Relaxed structures: LaPdZnGa2

Films of LaPdZnGa2 with (100) faces were cut to different thicknesses. Each has the bulk's composition, and bare surfaces. The in-plane lattice was held at the bulk's, and all atoms relaxed.

LaPdZnGa2 (I-4m2), relaxed in PBEsol:
{"group": "I-4m2", "cell": {"a": 4.328, "c": 10.189}, "sites": [["Ga", "4e", 0, 0, 0.3776], ["La", "2a", 0, 0, 0], ["Pd", "2d", 0, 0.5, 0.75], ["Zn", "2c", 0, 0.5, 0.25]]}

The (100) surface of LaPdZnGa2 (I-4m2), 4.3 Å film, relaxed in r2SCAN:
10
Lattice="10.246 0 0 0 4.3749 0 0 0 15.1638" pbc="T T F"
Ga 9.042 2.187 6.165
Zn 7.608 0 6.374
Ga 1.441 2.187 6.363
Pd 2.501 0 6.951
La 5.023 2.187 6.95
La 10.146 0 8.213
Pd 7.624 2.187 8.213
Ga 6.564 0 8.8
Zn 2.485 2.187 8.79
Ga 3.919 0 8.998

The (100) surface of LaPdZnGa2 (I-4m2), 4.3 Å film, relaxed in PBEsol:
10
Lattice="10.1893 0 0 0 4.3276 0 0 0 15.1638" pbc="T T F"
Ga 9.027 2.164 6.045
Zn 7.554 0 6.33
Ga 1.476 2.164 6.348
Pd 2.491 0 7.076
La 4.927 2.164 7.061
La 10.021 0 8.102
Pd 7.585 2.164 8.088
Ga 6.57 0 8.816
Zn 2.459 2.164 8.833
Ga 3.932 0 9.118

The (100) surface of LaPdZnGa2 (I-4m2), 6.5 Å film, relaxed in r2SCAN:
15
Lattice="10.246 0 0 0 4.3749 0 0 0 17.3275" pbc="T T F"
Zn 7.585 0 6.234
Ga 8.79 2.187 6.291
Ga 1.193 2.187 6.516
La 5.289 2.187 6.548
Pd 2.332 0 7.031
Ga 4.214 0 8.664
Ga 6.651 0 8.664
La 10.104 0 8.664
Zn 2.792 2.187 8.664
Pd 7.829 2.187 8.664
Pd 2.332 0 10.296
Ga 1.193 2.187 10.811
La 5.289 2.187 10.779
Ga 8.79 2.187 11.037
Zn 7.585 0 11.093

The (100) surface of LaPdZnGa2 (I-4m2), 6.5 Å film, relaxed in PBEsol:
15
Lattice="10.1893 0 0 0 4.3276 0 0 0 17.3275" pbc="T T F"
Zn 7.525 0 6.249
Ga 8.74 2.164 6.29
Ga 1.177 2.164 6.527
La 5.256 2.164 6.581
Pd 2.325 0 7.054
Ga 4.208 0 8.664
Ga 6.623 0 8.664
La 10.045 0 8.664
Zn 2.779 2.164 8.664
Pd 7.813 2.164 8.664
Pd 2.325 0 10.273
La 5.256 2.164 10.746
Ga 1.177 2.164 10.8
Ga 8.74 2.164 11.037
Zn 7.525 0 11.079

The (100) surface of LaPdZnGa2 (I-4m2), 8.7 Å film, relaxed in r2SCAN:
20
Lattice="10.246 0 0 0 4.3749 0 0 0 19.4913" pbc="T T F"
Ga 1.506 2.187 6.265
Ga 9.111 2.187 6.429
Zn 7.799 0 6.679
La 4.806 2.187 6.732
Pd 2.583 0 6.785
Pd 7.56 2.187 8.359
La 0.141 0 8.502
Ga 6.242 0 8.667
Zn 2.567 2.187 8.817
Ga 3.791 0 9.011
Ga 8.914 2.187 10.481
Zn 7.69 0 10.674
Ga 1.119 2.187 10.825
La 5.264 2.187 10.989
Pd 2.437 0 11.133
Pd 7.706 2.187 12.707
La 9.93 0 12.759
Zn 2.676 2.187 12.813
Ga 3.988 0 13.062
Ga 6.629 0 13.226

The (100) surface of LaPdZnGa2 (I-4m2), 8.7 Å film, relaxed in PBEsol:
20
Lattice="10.1893 0 0 0 4.3276 0 0 0 19.4913" pbc="T T F"
Ga 1.513 2.164 6.288
Ga 9.101 2.164 6.452
Zn 7.761 0 6.72
Pd 2.608 0 6.835
La 4.769 2.164 6.768
Pd 7.478 2.164 8.311
La 0.147 0 8.507
Ga 6.184 0 8.704
Zn 2.538 2.164 8.799
Ga 3.754 0 9.084
Ga 8.848 2.164 10.407
Zn 7.633 0 10.692
Ga 1.089 2.164 10.787
La 5.242 2.164 10.984
Pd 2.383 0 11.18
La 9.864 0 12.724
Pd 7.702 2.164 12.657
Zn 2.666 2.164 12.771
Ga 4.006 0 13.04
Ga 6.608 0 13.203
